Relaxed structures: Ti2NbN3

In Ti2NbN3, one Nb atom in 5 was replaced by Mo or Ta. All runs used one cell of 30 atoms, in which the atoms and the lattice relaxed.

Mo substituting for Nb in Ti2NbN3 (I4/mmm), 1 in 5, relaxed in PBEsol (VASP):
{"group": "I4/m", "cell": {"a": 6.746, "c": 12.783}, "sites": [["Mo", "2a", 0, 0, 0], ["N", "2b", 0, 0, 0.5], ["N", "4e", 0, 0, 0.17], ["N", "8h", 0.0959, 0.6961, 0], ["N", "16i", 0.0988, 0.6993, 0.3306], ["Nb", "8h", 0.1069, 0.7048, 0.5], ["Ti", "4e", 0, 0, 0.3339], ["Ti", "16i", 0.0997, 0.7036, 0.1686]]}

Ta substituting for Nb in Ti2NbN3 (I4/mmm), 1 in 5, relaxed in PBEsol (VASP):
{"group": "I4/m", "cell": {"a": 6.764, "c": 12.787}, "sites": [["N", "2b", 0, 0, 0.5], ["N", "4e", 0, 0, 0.168], ["N", "8h", 0.1035, 0.707, 0], ["N", "16i", 0.1013, 0.701, 0.3305], ["Nb", "8h", 0.0936, 0.6948, 0.5], ["Ta", "2a", 0, 0, 0], ["Ti", "4e", 0, 0, 0.3308], ["Ti", "16i", 0.0993, 0.6966, 0.1687]]}
